Crystal record: K5AuPSb (P63mc)

This crystal was modelled from K5AuPAs (P63mc; itself made from K5AuP2 by substitution) by replacing As by Sb.

Method
LDA: plane-wave DFT (VASP), gave the structure
HSE06@PBE: hybrid DFT (GPAW), at the LDA geometry
PET-MAD-S 1.6+D3(BJ): machine-learned potential, relaxed for itself

Computing times, on virtual CPUs of a shared server
Method | k-points | One run
LDA (VASP) | 5×5×2 | not given
HSE06@PBE (GPAW) | 3×3×1 | 1.8 min on 6 CPUs
PET-MAD-S 1.6+D3(BJ) | n/a | under 1 s on 1 CPU
One run is the wall time to compute the 16-atom cell from scratch, at fixed geometry with those k-points, plus any analysis of its bands, orbitals and charges, which differs between methods.

The formation energy's elemental references include orthorhombic P.

Properties
Property | LDA | HSE06@PBE | PET-MAD-S 1.6+D3(BJ)
Band gap (eV) | 0.63 | 1.38 | n/a
Formation energy (eV/atom) | −0.454 | n/a | −0.564
Volume per atom (Å³) | 33.08 | n/a | 34.91
Harmonic-mean electron mass (m_e) | 0.260 | n/a | n/a

In LDA the gap is indirect; the valence edge is mainly Sb p, P p and Au d.

Stability
At 0 K, PET-MAD-S 1.6+D3(BJ) finds a vibration that is very soft or unstable.

Structure
data_K5AuPSb
_symmetry_space_group_name_H-M 'P63mc'
_symmetry_Int_Tables_number 186
_cell_length_a 5.645
_cell_length_b 5.645
_cell_length_c 19.176
_cell_angle_alpha 90
_cell_angle_beta 90
_cell_angle_gamma 120
loop_
_atom_site_label
_atom_site_fract_x
_atom_site_fract_y
_atom_site_fract_z
P1 0.3333 0.6667 0.1175
K1 0 0 0.3458
K2 0 0 0.1446
K3 0.6667 0.3333 0.2622
K4 0.6667 0.3333 0.0575
K5 0.6667 0.3333 0.4569
Sb1 0.3333 0.6667 0.3772
Au1 0.3333 0.6667 0.2382